Co2IrNi3GeSi5 (Pmm2)

Co2IrNi3GeSi5 was derived from Co3Ni3GeSi5 (Pmm2; itself made from NiSi by substitution) by replacing 33.3% of the Co by Ir in an ordered pattern.

VASP relaxed the cell in r2SCAN, with PBE PAW potentials (Si, Co, Ni, Ge_d, Ir), a 500 eV cutoff, Gaussian smearing of 0.1 eV. A copy was also relaxed with PBEsol (VASP) and the machine-learned potential MACE-MPA-0.

Computing times, on virtual CPUs of a shared Intel Xeon server
Method | k-points | One run
r2SCAN (VASP) | 11×9×2 | not given
PBEsol (VASP) | 11×9×2 | not given
SCAN+rVV10 (VASP) | 11×9×2 | not given
revTPSS (VASP) | 11×9×2 | not given
MACE-MPA-0 | n/a | under 1 s on 1 CPU
PBEsol+DMFT (w2dynamics) | 12×10×2 | 14 min on 16 CPUs
One run is the wall time to compute the 12-atom cell from scratch, at fixed geometry with those k-points, plus any analysis of its bands, orbitals and charges, which differs between methods. DMFT's k-points and times are for primitive cells, which can have fewer atoms, and one run covers its bands and all the iterations of its loop.

r2SCAN tends to overstate a metal's moments. Optical values are for the mean permittivity over polarisations, from direct transitions, broadened by 0.1 eV or more, and lack excitons, local fields and phonons. They have a k-mesh of their own (16×12×4), which can leave them a few per cent off. Free electrons have Gaussian fillings of 0.2 eV here, and an assumed damping of 0.1 eV. In tests on known metals, the reflectance of orange or red light was typically 5 points off, but up to 30 in coloured ones such as copper and gold. The spins were started parallel, and another order may lie lower.

Orthorhombic, Pmm2 (No. 25), with a = 2.897 Å, b = 3.413 Å, c = 14.424 Å
Si 1a (0, 0, 0.0425), 1a (0, 0, 0.3987), 1d (1/2, 1/2, 0.6179), 1a (0, 0, 0.7218), 1d (1/2, 1/2, 0.9405)
Ir 1a (0, 0, 0.2185)
Co 1d (1/2, 1/2, 0.0983), 1a (0, 0, 0.8806)
Ni 1a (0, 0, 0.5585), 1d (1/2, 1/2, 0.4565), 1d (1/2, 1/2, 0.7770)
Ge 1d (1/2, 1/2, 0.2892)

At 0 K, MACE-MPA-0 finds it unstable, with imaginary vibration in a supercell of 48 atoms (down to 26i cm⁻¹). Its r2SCAN energy of mixing from Co3Ni3GeSi5 and Ir3Ni3GeSi5 in the Pmm2 structure is +31 meV/atom.

Property | Method and value
Formation energy (eV/atom) | r2SCAN gives −0.306, PBEsol gives −0.455, MACE-MPA-0 gives −0.379
Spin moment per atom (μB) | r2SCAN gives 0.09, PBEsol gives 0.07
Volume per atom (Å³) | r2SCAN gives 11.88, PBEsol gives 11.82, MACE-MPA-0 gives 12.10
Reflectance at 589 nm (%) | r2SCAN gives 49.0, PBEsol gives 50.1

It has no band gap in r2SCAN, and the states at the Fermi level are mainly Co d and Ni d. Dynamical mean-field theory (PBEsol+DMFT in w2dynamics; U = 7.3 eV and J = 0.88 eV on Co d; U = 8.5 eV and J = 0.93 eV on Ni d) describes the paramagnet at 600 K. Such results depend on U and J. The paramagnet is a Fermi liquid. It has a mass enhancement of 1.5 and no large unscreened d moment.